Relaxed structures from a DFT study of N on Sb's site in AlSb (F-43m); neutral

They can include metastable forms, forms that only their symmetry keeps from distorting, and reference structures, such as a clean host or a free molecule. Many lattices were held, and may come from another functional.

A supercell with the defect (32 Al, 1 N and 31 Sb atoms), relaxed in r2SCAN:
64
Lattice="0 12.3673 0 -12.3673 0 0 0 0 12.3673" pbc="T T T"
Al -6.204 0.003 0.005
Al -3.065 3.087 0.003
Al -6.234 6.129 0.008
Al -12.359 6.158 0.003
Al -9.279 9.299 0.002
Al -3.037 9.328 0.006
Al -12.007 0.359 0.353
Al -9.63 2.731 0.353
N -10.819 1.545 1.542
Sb -4.635 1.545 1.544
Sb -7.85 4.514 1.534
Sb -10.819 7.728 1.543
Sb -4.635 7.728 1.544
Sb -1.421 10.942 1.53
Sb -1.421 4.515 1.556
Sb -7.851 10.942 1.555
Al -9.633 0.358 2.731
Al -12.006 2.732 2.731
Al -3.066 0.002 3.084
Al -6.205 3.085 3.084
Al -3.037 6.128 3.081
Al -9.279 6.158 3.083
Al -12.362 9.296 3.082
Al -6.236 9.327 3.081
Sb -7.85 1.535 4.514
Sb -1.422 1.553 4.515
Sb -10.829 4.514 4.514
Sb -10.812 10.94 4.511
Sb -4.636 4.622 4.624
Sb -7.74 7.724 4.622
Sb -1.531 7.725 4.623
Sb -4.635 10.831 4.623
Al -6.234 0.007 6.127
Al -3.038 3.079 6.126
Al -12.356 6.128 6.129
Al -9.282 9.326 6.125
Al -12.36 0.002 6.159
Al -9.277 3.087 6.159
Al -6.181 6.181 6.181
Al -3.086 9.275 6.18
Sb -10.818 1.545 7.726
Sb -4.635 1.544 7.727
Sb -7.736 4.623 7.729
Sb -1.535 4.622 7.724
Sb -10.819 7.728 7.728
Sb -4.635 7.729 7.728
Sb -7.74 10.831 7.725
Sb -1.532 10.833 7.73
Al -9.278 0.003 9.293
Al -3.038 0.008 9.328
Al -12.36 3.088 9.292
Al -6.233 3.081 9.327
Al -9.279 6.13 9.327
Al -3.089 6.181 9.274
Al -12.357 9.326 9.327
Al -6.183 9.276 9.274
Sb -4.636 4.624 10.832
Sb -7.738 7.729 10.835
Sb -1.532 7.727 10.833
Sb -4.637 10.833 10.833
Sb -1.422 1.537 10.937
Sb -7.847 1.551 10.938
Sb -10.808 4.514 10.939
Sb -10.829 10.943 10.938

A supercell with the defect (108 Al, 1 N and 107 Sb atoms), relaxed in r2SCAN:
216
Lattice="0 18.5509 0 -18.5509 0 0 0 0 18.5509" pbc="T T T"
Al -12.401 0.002 0.001
Al -6.175 0.01 0.012
Al -9.284 3.083 0.009
Al -3.058 3.091 -0.001
Al -12.457 6.098 0.013
Al -6.169 6.172 0.008
Al -15.472 9.272 0.01
Al -9.298 9.255 0.012
Al -3.079 9.265 0
Al -18.539 12.379 0.004
Al -12.383 12.382 0.01
Al -6.162 12.393 0.01
Al -15.458 15.495 0
Al -9.287 15.474 0.013
Al -3.003 15.549 0.008
Al -18.185 0.368 0.365
Al -15.828 2.725 0.363
N -17.007 1.545 1.544
Sb -10.844 1.545 1.544
Sb -4.613 1.546 1.546
Sb -14.054 4.493 1.536
Sb -7.726 4.625 1.544
Sb -17.005 7.705 1.542
Sb -10.874 7.679 1.539
Sb -13.927 10.825 1.549
Sb -7.729 10.822 1.547
Sb -1.533 10.82 1.537
Sb -17.005 13.94 1.545
Sb -4.583 13.964 1.536
Sb -1.406 17.144 1.535
Sb -1.406 4.497 1.553
Sb -4.581 7.679 1.553
Sb -10.875 13.966 1.557
Sb -7.729 17.016 1.551
Sb -14.054 17.147 1.556
Al -15.828 0.367 2.722
Al -18.184 2.724 2.722
Al -9.287 0.008 3.083
Al -3.057 0 3.092
Al -12.4 3.089 3.089
Al -6.174 3.079 3.082
Al -15.459 6.149 3.088
Al -3.002 6.096 3.08
Al -9.285 6.169 3.081
Al -18.542 9.264 3.077
Al -12.383 9.264 3.083
Al -6.16 9.251 3.08
Al -15.474 12.378 3.083
Al -9.298 12.39 3.083
Al -3.076 12.374 3.08
Al -12.459 15.546 3.082
Al -6.169 15.469 3.084
Al -0.001 15.492 3.09
Sb -14.052 1.532 4.494
Sb -1.406 1.557 4.498
Sb -17.011 4.493 4.494
Sb -16.996 17.143 4.495
Sb -7.729 1.54 4.627
Sb -10.835 4.626 4.624
Sb -4.618 4.622 4.62
Sb -13.92 7.709 4.627
Sb -7.728 7.715 4.622
Sb -1.529 7.708 4.621
Sb -17.006 10.815 4.626
Sb -10.832 10.817 4.622
Sb -4.623 10.816 4.622
Sb -13.932 13.932 4.623
Sb -7.725 13.92 4.625
Sb -1.535 13.924 4.627
Sb -10.843 17.016 4.621
Sb -4.619 17.01 4.629
Al -12.455 0.006 6.095
Al 0.001 -0.001 6.148
Al -15.456 3.088 6.147
Al -3.004 3.083 6.095
Al -18.537 6.094 6.092
Al -15.473 15.544 6.095
Al -6.17 0.003 6.171
Al -9.286 3.081 6.168
Al -12.366 6.178 6.179
Al -6.175 6.168 6.17
Al -15.465 9.26 6.168
Al -9.277 9.269 6.169
Al -3.081 9.26 6.171
Al -18.544 12.372 6.171
Al -12.38 12.372 6.168
Al -6.179 12.362 6.172
Al -9.282 15.468 6.17
Al -3.088 15.455 6.18
Sb -17 1.541 7.704
Sb -10.874 1.537 7.677
Sb -4.586 1.553 7.677
Sb -13.919 4.626 7.711
Sb -7.732 4.621 7.717
Sb -1.527 4.622 7.708
Sb -17.011 7.675 7.677
Sb -10.822 7.725 7.728
Sb -4.631 7.716 7.721
Sb -13.926 10.816 7.717
Sb -7.726 10.811 7.719
Sb -1.534 10.814 7.719
Sb -10.824 13.911 7.716
Sb -4.636 13.911 7.729
Sb -16.999 13.961 7.678
Sb -13.929 17.015 7.708
Sb -7.73 17.017 7.72
Sb -1.535 17.008 7.71
Al -15.463 0.009 9.267
Al -9.297 0.011 9.252
Al -3.078 0.003 9.258
Al -18.537 3.079 9.261
Al -12.376 3.086 9.264
Al -6.163 3.08 9.25
Al -15.462 6.169 9.262
Al -9.276 6.171 9.275
Al -3.08 6.168 9.265
Al -18.54 9.249 9.254
Al -12.374 9.273 9.275
Al -6.179 9.265 9.273
Al -15.465 12.389 9.252
Al -9.274 12.364 9.267
Al -3.081 12.365 9.275
Al -18.541 15.472 9.266
Al -12.372 15.468 9.26
Al -6.183 15.467 9.275
Sb -13.915 1.546 10.822
Sb -7.73 1.546 10.822
Sb -1.534 1.542 10.814
Sb -17.002 4.623 10.818
Sb -10.829 4.623 10.825
Sb -4.63 4.621 10.818
Sb -13.919 7.714 10.822
Sb -7.729 7.717 10.824
Sb -1.535 7.715 10.82
Sb -17.004 10.821 10.821
Sb -10.822 10.819 10.821
Sb -4.635 10.82 10.822
Sb -13.921 13.926 10.82
Sb -7.73 13.915 10.82
Sb -1.536 13.927 10.823
Sb -17.002 17.018 10.823
Sb -10.83 17.018 10.82
Sb -4.631 17.022 10.82
Al -18.54 0.013 12.376
Al -12.377 0.005 12.379
Al -6.164 0.011 12.39
Al -15.463 3.083 12.376
Al -9.295 3.083 12.393
Al -3.078 3.081 12.371
Al -18.542 6.168 12.375
Al -12.372 6.173 12.383
Al -6.181 6.171 12.37
Al -15.464 9.253 12.388
Al -9.274 9.273 12.374
Al -3.081 9.276 12.367
Al -18.541 12.392 12.387
Al -12.374 12.368 12.367
Al -6.18 12.371 12.373
Al -15.462 15.473 12.378
Al -9.275 15.468 12.366
Al -3.082 15.477 12.375
Sb -17.002 1.548 13.936
Sb -13.929 4.628 13.938
Sb -7.731 4.628 13.93
Sb -1.538 4.626 13.925
Sb -10.826 7.728 13.928
Sb -4.637 7.729 13.914
Sb -13.924 10.823 13.926
Sb -7.73 10.825 13.927
Sb -1.536 10.829 13.923
Sb -10.822 13.915 13.915
Sb -4.635 13.93 13.919
Sb -13.92 17.015 13.932
Sb -7.733 17.02 13.925
Sb -1.53 17.024 13.932
Sb -4.588 1.539 13.96
Sb -10.873 1.554 13.966
Sb -16.999 7.68 13.962
Sb -17.012 13.967 13.962
Al -15.457 0.004 15.492
Al -9.288 0.009 15.474
Al -3.007 0.012 15.544
Al -12.452 3.086 15.547
Al -6.172 3.085 15.472
Al 0 3.091 15.489
Al -15.472 6.102 15.548
Al -9.283 6.177 15.477
Al -3.091 6.178 15.457
Al -18.548 9.267 15.467
Al -12.379 9.27 15.476
Al -6.18 9.277 15.471
Al -15.464 12.384 15.47
Al -9.279 12.372 15.473
Al -3.084 12.386 15.468
Al -12.366 15.464 15.462
Al -6.178 15.476 15.473
Al -18.539 15.55 15.544
Sb -7.728 1.546 17.017
Sb -10.841 4.626 17.025
Sb -4.622 4.629 17.014
Sb -13.931 7.714 17.025
Sb -7.727 7.723 17.023
Sb -1.54 7.711 17.007
Sb -17.005 10.823 17.008
Sb -10.833 10.825 17.024
Sb -4.627 10.829 17.017
Sb -13.92 13.933 17.014
Sb -7.732 13.928 17.021
Sb -1.53 13.937 17.017
Sb -10.836 17.015 17.019
Sb -4.619 17.023 17.021
Sb -1.407 1.536 17.141
Sb -14.052 1.557 17.145
Sb -16.999 4.498 17.142
Sb -17.012 17.148 17.144
Al -0.002 6.151 18.548

A supercell with the defect (32 Al, 1 N and 31 Sb atoms), relaxed in HSE06 with r2SCAN's correction to the forces for the k-mesh:
64
Lattice="0 12.3073 0 -12.3073 0 0 0 0 12.3073" pbc="T T T"
Al -6.174 0.004 0.002
Al -3.053 3.074 -0.001
Al -12.301 6.131 0.003
Al -6.206 6.099 0.007
Al -9.231 9.253 0
Al -3.022 9.282 0.005
Al -11.957 0.348 0.346
Al -9.581 2.724 0.349
N -10.771 1.534 1.533
Sb -4.609 1.536 1.534
Sb -7.811 4.493 1.529
Sb -1.418 4.494 1.547
Sb -10.763 7.69 1.534
Sb -4.61 7.688 1.534
Sb -7.809 10.887 1.546
Sb -1.417 10.885 1.527
Al -9.581 0.349 2.723
Al -11.957 2.722 2.723
Al -3.053 0.001 3.071
Al -6.171 3.069 3.068
Al -9.233 6.13 3.072
Al -3.022 6.099 3.067
Al -12.298 9.249 3.068
Al -6.203 9.279 3.063
Sb -7.81 1.528 4.493
Sb -1.417 1.544 4.495
Sb -10.778 4.492 4.493
Sb -10.758 10.887 4.494
Sb -4.613 4.602 4.603
Sb -7.7 7.691 4.603
Sb -1.525 7.69 4.602
Sb -4.617 10.777 4.602
Al -12.299 0.003 6.131
Al -6.206 0.007 6.098
Al -9.23 3.074 6.128
Al -3.022 3.066 6.098
Al -12.297 6.099 6.099
Al -3.072 9.233 6.149
Al -9.235 9.283 6.098
Al -6.151 6.152 6.152
Sb -10.762 1.537 7.688
Sb -4.612 1.535 7.687
Sb -7.701 4.605 7.692
Sb -1.527 4.602 7.69
Sb -10.764 7.689 7.687
Sb -4.609 7.691 7.687
Sb -7.701 10.777 7.691
Sb -1.526 10.779 7.693
Al -12.298 3.071 9.248
Al -3.074 6.152 9.23
Al -6.15 9.227 9.226
Al -9.231 0.003 9.251
Al -3.023 0.007 9.282
Al -6.203 3.066 9.278
Al -9.237 6.101 9.282
Al -12.295 9.28 9.278
Sb -4.617 4.604 10.776
Sb -7.7 7.69 10.777
Sb -1.526 7.692 10.778
Sb -4.615 10.777 10.778
Sb -7.81 1.548 10.887
Sb -1.417 1.529 10.884
Sb -10.758 4.496 10.887
Sb -10.777 10.886 10.885

A supercell with the defect (32 Al, 1 N and 31 Sb atoms), relaxed in PBEsol with r2SCAN's correction to the forces for the k-mesh:
64
Lattice="0 12.3379 0 -12.3379 0 0 0 0 12.3379" pbc="T T T"
Al -6.194 0.006 0.005
Al -3.054 3.083 -0.001
Al -12.331 6.145 0.003
Al -6.225 6.111 0.009
Al -9.253 9.286 0
Al -3.029 9.31 0.009
Al -11.975 0.362 0.357
Al -9.616 2.724 0.36
N -10.796 1.541 1.541
Sb -4.615 1.537 1.534
Sb -7.835 4.495 1.529
Sb -10.785 7.71 1.533
Sb -4.621 7.703 1.538
Sb -1.412 10.918 1.525
Sb -1.414 4.501 1.558
Sb -7.835 10.923 1.561
Al -9.614 0.363 2.721
Al -11.973 2.724 2.72
Al -3.056 0.001 3.079
Al -6.184 3.072 3.072
Al -9.256 6.143 3.076
Al -3.028 6.11 3.077
Al -12.326 9.271 3.073
Al -6.221 9.301 3.07
Sb -7.835 1.528 4.495
Sb -1.413 1.559 4.498
Sb -10.81 4.501 4.498
Sb -10.78 10.919 4.497
Sb -4.629 4.61 4.614
Sb -7.722 7.707 4.613
Sb -1.526 7.709 4.612
Sb -4.629 10.804 4.611
Al -12.332 0.003 6.141
Al -6.227 0.007 6.109
Al -9.252 3.085 6.138
Al -3.03 3.071 6.111
Al -12.329 6.11 6.115
Al -9.261 9.309 6.111
Al -6.168 6.166 6.168
Al -3.078 9.257 6.164
Sb -10.787 1.54 7.699
Sb -4.625 1.534 7.706
Sb -7.721 4.614 7.714
Sb -1.534 4.609 7.711
Sb -10.79 7.705 7.707
Sb -4.618 7.708 7.705
Sb -7.721 10.806 7.713
Sb -1.53 10.81 7.714
Al -6.164 9.25 9.248
Al -9.257 0.006 9.275
Al -3.031 0.009 9.312
Al -12.326 3.075 9.267
Al -6.221 3.067 9.304
Al -9.26 6.114 9.311
Al -3.082 6.167 9.256
Al -12.325 9.304 9.303
Sb -4.63 4.611 10.804
Sb -7.719 7.714 10.808
Sb -1.529 7.712 10.809
Sb -4.632 10.806 10.809
Sb -1.412 1.528 10.916
Sb -7.839 1.557 10.923
Sb -10.782 4.497 10.919
Sb -10.812 10.922 10.915
